LaNi4Zn2 (I4/mmm)

The starting structure is a calculated one from the Alexandria database (agm005943575).

How was it computed?
The geometry is from r2SCAN (our DFT code, 500 eV cutoff) under symmetry constraints. Values from PBEsol (our DFT code) follow a separate relaxation.

Computing times, on virtual CPUs of a shared AMD EPYC server
Method | k-points | One run
r2SCAN (our DFT code) | 9×9×9 | 60 s on 1 CPU
PBEsol (our DFT code) | 9×9×9 | 44 s on 1 CPU
rMS-RPBEl (VASP) | 9×9×9 | not given
r2SCAN+rVV10 (our DFT code) | 9×9×9 | 39 s on 1 CPU
HSE06 (our DFT code) | 7×7×7 | 62 s on 6 CPUs
HSE12+SOC (our DFT code) | 7×7×7 | 1.8 min on 16 CPUs
One run is the wall time to compute the 7-atom cell from scratch, at fixed geometry with those k-points, plus any analysis of its bands, orbitals and charges, which differs between methods.

The properties listed below are for a state with no moment on Ni. The resistivity is only the part that phonons cause in a perfect, ordered crystal, by the Boltzmann equation with harmonic phonons and no thermal expansion. In tests, half of 74 compounds measured 1.1 to 2 times r2SCAN's value, or 1.2 to 2.1 times PBEsol's, in part from their defects. A quarter measured more, carbides often several times as much, and a few about a third less than was computed. The mean over directions is the inverse of the mean conductivity, and is near a polycrystal's value.

What does the calculation predict?
Formation energy (eV/atom): r2SCAN gives −0.207, PBEsol gives −0.246
Volume per atom (Å³): r2SCAN gives 14.15, PBEsol gives 13.85
Resistivity from phonons at 300 K (mean over directions), in μΩ cm: r2SCAN gives 28.7, PBEsol gives 26.0
Bulk modulus (GPa): PBEsol gives 131

It has no band gap in r2SCAN, and the states at the Fermi level are mainly Ni d. It has none in HSE06 or HSE12+SOC either. PBEsol in the program GPAW has no result, as it didn't converge within the allowed steps.

What is known of its stability?
At 0 K, r2SCAN finds no imaginary vibration in a supercell of 56 atoms.

Where are the atoms?
data_LaNi4Zn2
_symmetry_space_group_name_H-M 'I4/mmm'
_symmetry_Int_Tables_number 139
_cell_length_a 6.253
_cell_length_b 6.253
_cell_length_c 5.065
_cell_angle_alpha 90
_cell_angle_beta 90
_cell_angle_gamma 90
loop_
_atom_site_label
_atom_site_fract_x
_atom_site_fract_y
_atom_site_fract_z
Ni1 0.3079 0.3079 0
Zn1 0 0.5 0.25
La1 0 0 0